Relaxed structures: Hf4Sn2SiGeO16

A uniaxial stress strained Hf4Sn2SiGeO16 along [110]. Positive strain is tensile. The atoms and the rest of the lattice relaxed, so that the only stress is the imposed one.

Hf4Sn2SiGeO16 (P-4m2), unstable to distortion according to a learned potential, relaxed in r2SCAN (VASP):
{"group": "P-4m2", "cell": {"a": 6.689, "c": 6.46}, "sites": [["Ge", "1b", 0.5, 0.5, 0], ["Hf", "1a", 0, 0, 0], ["Hf", "1c", 0.5, 0.5, 0.5], ["Hf", "2g", 0, 0.5, 0.2592], ["O", "4j", 0, 0.1821, 0.3287], ["O", "4j", 0, 0.3053, 0.9739], ["O", "4k", 0.1945, 0.5, 0.5381], ["O", "4k", 0.313, 0.5, 0.191], ["Si", "1d", 0, 0, 0.5], ["Sn", "2g", 0, 0.5, 0.7557]]}

Hf4Sn2SiGeO16 (P-4m2), -1.6% uniaxial strain along [110], relaxed in r2SCAN (VASP):
{"group": "C222", "cell": {"a": 9.308, "b": 9.563, "c": 6.471}, "sites": [["Ge", "2a", 0, 0, 0], ["Hf", "2b", 0, 0.5, 0], ["Hf", "2d", 0, 0, 0.5], ["Hf", "4k", 0.25, 0.25, 0.7408], ["O", "8l", 0.0901, 0.4079, 0.6713], ["O", "8l", 0.0916, 0.0953, 0.809], ["O", "8l", 0.154, 0.1516, 0.4619], ["O", "8l", 0.1541, 0.3487, 0.0262], ["Si", "2c", 0, 0.5, 0.5], ["Sn", "4k", 0.25, 0.25, 0.2443]]}

Hf4Sn2SiGeO16 (P-4m2), -1.6% uniaxial strain along [110], relaxed in PBEsol (GPAW):
{"group": "C222", "cell": {"a": 9.356, "b": 9.615, "c": 6.458}, "sites": [["Ge", "2a", 0, 0, 0], ["Hf", "2b", 0, 0.5, 0], ["Hf", "2d", 0, 0, 0.5], ["Hf", "4k", 0.25, 0.25, 0.7412], ["O", "8l", 0.0895, 0.4082, 0.6753], ["O", "8l", 0.091, 0.095, 0.8049], ["O", "8l", 0.155, 0.1522, 0.4627], ["O", "8l", 0.1551, 0.348, 0.0252], ["Si", "2c", 0, 0.5, 0.5], ["Sn", "4k", 0.25, 0.25, 0.2444]]}

Hf4Sn2SiGeO16 (P-4m2), -0.8% uniaxial strain along [110], relaxed in r2SCAN (VASP):
{"group": "C222", "cell": {"a": 9.384, "b": 9.512, "c": 6.465}, "sites": [["Ge", "2a", 0, 0, 0], ["Hf", "2b", 0, 0.5, 0], ["Hf", "2d", 0, 0, 0.5], ["Hf", "4k", 0.25, 0.25, 0.7408], ["O", "8l", 0.0906, 0.4084, 0.6713], ["O", "8l", 0.0926, 0.0944, 0.8091], ["O", "8l", 0.1533, 0.1521, 0.4619], ["O", "8l", 0.1534, 0.348, 0.0262], ["Si", "2c", 0, 0.5, 0.5], ["Sn", "4k", 0.25, 0.25, 0.2443]]}

Hf4Sn2SiGeO16 (P-4m2), -0.8% uniaxial strain along [110], relaxed in PBEsol (GPAW):
{"group": "C222", "cell": {"a": 9.432, "b": 9.562, "c": 6.453}, "sites": [["Ge", "2a", 0, 0, 0], ["Hf", "2b", 0, 0.5, 0], ["Hf", "2d", 0, 0, 0.5], ["Hf", "4k", 0.25, 0.25, 0.7412], ["O", "8l", 0.0901, 0.4088, 0.6752], ["O", "8l", 0.092, 0.094, 0.8049], ["O", "8l", 0.1542, 0.1529, 0.4627], ["O", "8l", 0.1543, 0.3472, 0.0252], ["Si", "2c", 0, 0.5, 0.5], ["Sn", "4k", 0.25, 0.25, 0.2443]]}

Hf4Sn2SiGeO16 (P-4m2), +0.8% uniaxial strain along [110], relaxed in r2SCAN (VASP):
{"group": "C222", "cell": {"a": 9.407, "b": 9.535, "c": 6.455}, "sites": [["Ge", "2d", 0, 0, 0.5], ["Hf", "2a", 0, 0, 0], ["Hf", "2c", 0, 0.5, 0.5], ["Hf", "4k", 0.25, 0.25, 0.7591], ["O", "8l", 0.0905, 0.4085, 0.8286], ["O", "8l", 0.0926, 0.0943, 0.691], ["O", "8l", 0.1533, 0.1522, 0.0381], ["O", "8l", 0.1533, 0.348, 0.4739], ["Si", "2b", 0, 0.5, 0], ["Sn", "4k", 0.25, 0.25, 0.2557]]}

Hf4Sn2SiGeO16 (P-4m2), +0.8% uniaxial strain along [110], relaxed in PBEsol (GPAW):
{"group": "C222", "cell": {"a": 9.453, "b": 9.584, "c": 6.443}, "sites": [["Ge", "2d", 0, 0, 0.5], ["Hf", "2a", 0, 0, 0], ["Hf", "2c", 0, 0.5, 0.5], ["Hf", "4k", 0.25, 0.25, 0.7588], ["O", "8l", 0.0901, 0.4089, 0.8247], ["O", "8l", 0.0921, 0.0939, 0.6951], ["O", "8l", 0.1542, 0.1529, 0.0373], ["O", "8l", 0.1542, 0.3472, 0.4749], ["Si", "2b", 0, 0.5, 0], ["Sn", "4k", 0.25, 0.25, 0.2557]]}

Hf4Sn2SiGeO16 (P-4m2), +1.6% uniaxial strain along [110], relaxed in r2SCAN (VASP):
{"group": "C222", "cell": {"a": 9.354, "b": 9.611, "c": 6.45}, "sites": [["Ge", "2d", 0, 0, 0.5], ["Hf", "2a", 0, 0, 0], ["Hf", "2c", 0, 0.5, 0.5], ["Hf", "4k", 0.25, 0.25, 0.7591], ["O", "8l", 0.09, 0.4082, 0.8285], ["O", "8l", 0.0917, 0.095, 0.6911], ["O", "8l", 0.1538, 0.1517, 0.038], ["O", "8l", 0.1539, 0.3486, 0.474], ["Si", "2b", 0, 0.5, 0], ["Sn", "4k", 0.25, 0.25, 0.2557]]}

Hf4Sn2SiGeO16 (P-4m2), +1.6% uniaxial strain along [110], relaxed in PBEsol (GPAW):
{"group": "C222", "cell": {"a": 9.397, "b": 9.66, "c": 6.439}, "sites": [["Ge", "2d", 0, 0, 0.5], ["Hf", "2a", 0, 0, 0], ["Hf", "2c", 0, 0.5, 0.5], ["Hf", "4k", 0.25, 0.25, 0.7587], ["O", "8l", 0.0895, 0.4085, 0.8246], ["O", "8l", 0.0911, 0.0947, 0.6952], ["O", "8l", 0.1548, 0.1523, 0.0372], ["O", "8l", 0.1549, 0.3479, 0.4749], ["Si", "2b", 0, 0.5, 0], ["Sn", "4k", 0.25, 0.25, 0.2557]]}

Hf4Sn2SiGeO16 (P-4m2), +1.6% uniaxial strain along [110], other dimensions held, relaxed in r2SCAN (VASP):
{"group": "C222", "cell": {"a": 9.46, "b": 9.611, "c": 6.46}, "sites": [["Ge", "2d", 0, 0, 0.5], ["Hf", "2a", 0, 0, 0], ["Hf", "2c", 0, 0.5, 0.5], ["Hf", "4k", 0.25, 0.25, 0.7591], ["O", "8l", 0.0903, 0.4088, 0.8286], ["O", "8l", 0.0924, 0.0941, 0.6911], ["O", "8l", 0.1533, 0.348, 0.4739], ["O", "8l", 0.1533, 0.1522, 0.038], ["Si", "2b", 0, 0.5, 0], ["Sn", "4k", 0.25, 0.25, 0.2557]]}

Hf4Sn2SiGeO16 (P-4m2), +1.6% uniaxial strain along [110], other dimensions held, relaxed in PBEsol (GPAW):
{"group": "C222", "cell": {"a": 9.508, "b": 9.66, "c": 6.448}, "sites": [["Ge", "2d", 0, 0, 0.5], ["Hf", "2a", 0, 0, 0], ["Hf", "2c", 0, 0.5, 0.5], ["Hf", "4k", 0.25, 0.25, 0.7587], ["O", "8l", 0.0898, 0.4091, 0.8246], ["O", "8l", 0.0919, 0.0937, 0.6952], ["O", "8l", 0.1542, 0.3472, 0.4749], ["O", "8l", 0.1542, 0.153, 0.0371], ["Si", "2b", 0, 0.5, 0], ["Sn", "4k", 0.25, 0.25, 0.2557]]}
